Hf3PtSe6Te2 (P2/m)

This crystal was modelled from Hf3ZrSe6Te2 (P2/m; itself made from HfSe2 by substitution) by replacing Zr by Pt.

The geometry is from r2SCAN+D3(BJ) (our DFT code, 500 eV cutoff) under symmetry constraints. Single-point runs followed with the hybrid MN12-SX (VASP). Values from the hybrid HSE06+D3(BJ) (our DFT code) and rVV10 (our DFT code) follow a separate relaxation.

Computing times, on virtual CPUs of a shared AMD EPYC server
Method | k-points | One run
r2SCAN+D3(BJ) (our DFT code) | 5×9×3 | 4.2 min on 2 CPUs
r2SCAN+D3(BJ) (VASP) | 5×9×3 | not given
rVV10 (our DFT code) | 5×9×3 | 91 s on 2 CPUs
mBEEF (VASP) | 5×9×3 | not given
r2SCAN (VASP) | 5×9×3 | not given
HSE06+D3(BJ) (our DFT code) | 5×9×3 | 62 s on 12 CPUs
MN12-SX (VASP) | 3×5×2 | not given
One run is the wall time to compute the 12-atom cell from scratch, at fixed geometry with those k-points, plus any analysis of its bands, orbitals and charges, which differs between methods.

A machine-learned potential finds that this structure, once disturbed, distorts and gains at least 10 meV per atom. Spin-orbit coupling is left out of the properties listed below, though the crystal holds Pt and Te. HSE06+D3(BJ) (our DFT code): In tests on layered crystals, this functional made a layer's own lattice about 1% too small, and put the layers about 3% too close. MN12-SX is a screened hybrid meta-GGA of the Minnesota family, fitted to molecules and solids.

Monoclinic, P2/m (No. 10), with a = 6.477 Å, b = 3.800 Å, c = 12.690 Å, β = 92.5°
Se 2m (0.675, 0, 0.1230), 2n (0.177, 1/2, 0.1216), 2m (0.314, 0, 0.3825)
Pt 1c (0, 0, 1/2)
Te 2n (0.153, 1/2, 0.6326)
Hf 1a (0, 0, 0), 1e (1/2, 1/2, 0), 1h (1/2, 1/2, 1/2)

Property | r2SCAN+D3(BJ) | HSE06+D3(BJ) | rVV10 | MN12-SX
Band gap (eV) | 0.03 | 0.00 | 0.00 | 0.39
Formation energy (eV/atom) | −1.160 | −1.152 | −0.943 | n/a
Volume per atom (Å³) | 26.00 | 24.17 | 26.63 | n/a
Bulk modulus (GPa) | n/a | n/a | 33 | n/a
Shear modulus (GPa) | n/a | n/a | 18 | n/a
Highest TO phonon at Γ (cm⁻¹) | 225 | n/a | 210 | n/a

At 0 K, r2SCAN+D3(BJ) finds it unstable, with imaginary vibration at the zone centre (down to 78i cm⁻¹).